Ba2GaSi3 (Pmm2)

Ba2GaSi3 was built from Sr2GaSi3 (Pmm2) by replacing Sr by Ba.

Method
Structure relaxed by r2SCAN in our DFT code. Relaxed separately: the hybrid HSE06 (our DFT code).

Computing times, on virtual CPUs of a shared AMD EPYC server
Method | k-points | One run
r2SCAN (our DFT code) | 9×8×5 | 95 s on 1 CPU
r2SCAN+SOC (our DFT code) | 9×8×5 | 2.8 min on 1 CPU
mBEEF (VASP) | 9×8×5 | not given
HSE06 (our DFT code) | 7×7×4 | 2.2 min on 2 CPUs
HISS+SOC (our DFT code) | 7×7×4 | 2.5 min on 16 CPUs
One run is the wall time to compute the 6-atom cell from scratch, at fixed geometry with those k-points, plus any analysis of its bands, orbitals and charges, which differs between methods.

The plasma energy is the unscreened one, from the bands' slopes on the Fermi surface, which was sampled on a fine grid of its own, and not on the k-mesh. It is not the plasmon's energy, which is shifted by transitions between bands. Among metals that have been measured, Drude fits to optical data mostly come within 10% of such values for simple and noble metals. They are up to about 40% lower for transition metals and their compounds, and lower still for strongly correlated ones. The mean over directions is a root mean square. The product ρλ of resistivity and mean free path follows from the Fermi surface alone, which was sampled on a fine grid of its own, and not on the k-mesh. It assumes one mean free path λ for all electrons, and gives neither ρ nor λ by itself. The smaller it is, the less resistivity a thin film's or wire's surfaces add. As a guide to real films it is rough: among metals that have been measured, fits to resistivity against thickness match it for some, and are larger for most, at times tenfold. The mean over directions is a harmonic one. HSE06 tends to make a metal's bands too wide and its moments too large, so a GGA is often nearer to measurement.

Structure
The crystal is orthorhombic (Pmm2). Its primitive cell in JSON:
{"lattice_angstrom": [[4.2109, 0.0, 0.0], [0.0, 5.137, 0.0], [0.0, 0.0, 7.1696]], "species": ["Si", "Si", "Si", "Ga", "Ba", "Ba"], "fractional": [[0.0, 0.5, 0.3221], [0.5, 0.5, 0.1611], [0.5, 0.5, 0.8299], [0.0, 0.5, 0.6633], [0.0, 0.0, 0.002], [0.5, 0.0, 0.4858]]}

Properties
Property | Method and value
Formation energy (eV/atom) | r2SCAN gives −0.484, HSE06 gives −0.425
Volume per atom (Å³) | r2SCAN gives 25.85, HSE06 gives 25.67
Drude plasma energy (mean over directions), in eV | r2SCAN gives 3.70
Resistivity times mean free path, ρλ (mean over directions), in 10⁻¹⁶ Ω m² | r2SCAN gives 21.2

It has no band gap in r2SCAN, and the states at the Fermi level are mainly Si p and Ba d. It has none in HSE06 or HISS+SOC either.

Stability
At 0 K, PBEsol in our DFT code finds it unstable, with imaginary vibration at the zone centre (down to 58i cm⁻¹).